Relaxed structures: V2MoCrN4

In V2MoCrN4, every Cr atom was replaced by Ti or Zr. Each began in the structure of V2MoCrN4, and the atoms and the lattice relaxed within its symmetry.

V2MoCrN4 (P-6m2), relaxed in vdW-DF3-opt1 (Quantum ESPRESSO):
{"group": "P-6m2", "cell": {"a": 2.756, "c": 10.637}, "sites": [["Cr", "1b", 0, 0, 0.5], ["Mo", "1a", 0, 0, 0], ["N", "2h", "1/3", "2/3", 0.1327], ["N", "2i", "2/3", "1/3", 0.3813], ["V", "2g", 0, 0, 0.2581]]}

V2MoCrN4 (P-6m2), relaxed in r2SCAN+rVV10 (our DFT code):
{"group": "P-6m2", "cell": {"a": 2.761, "c": 10.609}, "sites": [["Cr", "1b", 0, 0, 0.5], ["Mo", "1a", 0, 0, 0], ["N", "2h", "1/3", "2/3", 0.1325], ["N", "2i", "2/3", "1/3", 0.3809], ["V", "2g", 0, 0, 0.2584]]}

V2MoTiN4 (P-6m2), relaxed in r2SCAN (our DFT code):
{"group": "P-6m2", "cell": {"a": 2.821, "c": 10.737}, "sites": [["Mo", "1a", 0, 0, 0], ["N", "2h", "1/3", "2/3", 0.1295], ["N", "2i", "2/3", "1/3", 0.3707], ["Ti", "1b", 0, 0, 0.5], ["V", "2g", 0, 0, 0.2536]]}

V2MoTiN4 (P-6m2), relaxed in PBEsol (our DFT code):
{"group": "P-6m2", "cell": {"a": 2.797, "c": 10.714}, "sites": [["Mo", "1a", 0, 0, 0], ["N", "2h", "1/3", "2/3", 0.1292], ["N", "2i", "2/3", "1/3", 0.3711], ["Ti", "1b", 0, 0, 0.5], ["V", "2g", 0, 0, 0.2535]]}

V2MoTiN4 (P-6m2), relaxed in vdW-DF3-opt1 (Quantum ESPRESSO):
{"group": "P-6m2", "cell": {"a": 2.807, "c": 10.747}, "sites": [["Mo", "1a", 0, 0, 0], ["N", "2h", "1/3", "2/3", 0.1299], ["N", "2i", "2/3", "1/3", 0.3711], ["Ti", "1b", 0, 0, 0.5], ["V", "2g", 0, 0, 0.2537]]}

V2MoTiN4 (P-6m2), relaxed in r2SCAN+rVV10 (our DFT code):
{"group": "P-6m2", "cell": {"a": 2.814, "c": 10.724}, "sites": [["Mo", "1a", 0, 0, 0], ["N", "2h", "1/3", "2/3", 0.1297], ["N", "2i", "2/3", "1/3", 0.3707], ["Ti", "1b", 0, 0, 0.5], ["V", "2g", 0, 0, 0.2535]]}

V2MoTiN4 (P-6m2), relaxed in HSE06 (our DFT code):
{"group": "P-6m2", "cell": {"a": 2.795, "c": 10.703}, "sites": [["Mo", "1a", 0, 0, 0], ["N", "2h", "1/3", "2/3", 0.1282], ["N", "2i", "2/3", "1/3", 0.371], ["Ti", "1b", 0, 0, 0.5], ["V", "2g", 0, 0, 0.2536]]}

V2MoZrN4 (P-6m2), relaxed in PBEsol (our DFT code):
{"group": "P-6m2", "cell": {"a": 2.862, "c": 10.946}, "sites": [["Mo", "1a", 0, 0, 0], ["N", "2h", "1/3", "2/3", 0.1247], ["N", "2i", "2/3", "1/3", 0.3565], ["V", "2g", 0, 0, 0.2456], ["Zr", "1b", 0, 0, 0.5]]}

V2MoZrN4 (P-6m2), relaxed in vdW-DF3-opt1 (Quantum ESPRESSO):
{"group": "P-6m2", "cell": {"a": 2.872, "c": 10.994}, "sites": [["Mo", "1a", 0, 0, 0], ["N", "2h", "1/3", "2/3", 0.1251], ["N", "2i", "2/3", "1/3", 0.3558], ["V", "2g", 0, 0, 0.2454], ["Zr", "1b", 0, 0, 0.5]]}

V2MoZrN4 (P-6m2), relaxed in r2SCAN+rVV10 (our DFT code):
{"group": "P-6m2", "cell": {"a": 2.88, "c": 10.959}, "sites": [["Mo", "1a", 0, 0, 0], ["N", "2h", "1/3", "2/3", 0.1252], ["N", "2i", "2/3", "1/3", 0.3558], ["V", "2g", 0, 0, 0.2454], ["Zr", "1b", 0, 0, 0.5]]}

V2MoZrN4 (P-6m2), relaxed in HSE06 (our DFT code):
{"group": "P-6m2", "cell": {"a": 2.859, "c": 10.951}, "sites": [["Mo", "1a", 0, 0, 0], ["N", "2h", "1/3", "2/3", 0.1238], ["N", "2i", "2/3", "1/3", 0.356], ["V", "2g", 0, 0, 0.2453], ["Zr", "1b", 0, 0, 0.5]]}

V2MoTiN4 (P-6m2), held on the lattice of V2MoCrN4, relaxed in r2SCAN (our DFT code):
{"group": "P-6m2", "cell": {"a": 2.768, "c": 10.622}, "sites": [["Mo", "1a", 0, 0, 0], ["N", "2h", "1/3", "2/3", 0.1305], ["N", "2i", "2/3", "1/3", 0.3713], ["Ti", "1b", 0, 0, 0.5], ["V", "2g", 0, 0, 0.2538]]}

V2MoTiN4 (P-6m2), held on the lattice of V2MoCrN4, relaxed in PBEsol (our DFT code):
{"group": "P-6m2", "cell": {"a": 2.745, "c": 10.598}, "sites": [["Mo", "1a", 0, 0, 0], ["N", "2h", "1/3", "2/3", 0.1302], ["N", "2i", "2/3", "1/3", 0.3716], ["Ti", "1b", 0, 0, 0.5], ["V", "2g", 0, 0, 0.2537]]}

V2MoTiN4 (P-6m2), held on the lattice of V2MoCrN4, relaxed in vdW-DF3-opt1 (Quantum ESPRESSO):
{"group": "P-6m2", "cell": {"a": 2.756, "c": 10.637}, "sites": [["Mo", "1a", 0, 0, 0], ["N", "2h", "1/3", "2/3", 0.1308], ["N", "2i", "2/3", "1/3", 0.3716], ["Ti", "1b", 0, 0, 0.5], ["V", "2g", 0, 0, 0.2538]]}

V2MoTiN4 (P-6m2), held on the lattice of V2MoCrN4, relaxed in r2SCAN+rVV10 (our DFT code):
{"group": "P-6m2", "cell": {"a": 2.761, "c": 10.609}, "sites": [["Mo", "1a", 0, 0, 0], ["N", "2h", "1/3", "2/3", 0.1307], ["N", "2i", "2/3", "1/3", 0.3712], ["Ti", "1b", 0, 0, 0.5], ["V", "2g", 0, 0, 0.2537]]}

V2MoTiN4 (P-6m2), held on the lattice of V2MoCrN4, relaxed in HSE06 (our DFT code):
{"group": "P-6m2", "cell": {"a": 2.739, "c": 10.581}, "sites": [["Mo", "1a", 0, 0, 0], ["N", "2h", "1/3", "2/3", 0.1294], ["N", "2i", "2/3", "1/3", 0.3715], ["Ti", "1b", 0, 0, 0.5], ["V", "2g", 0, 0, 0.2537]]}
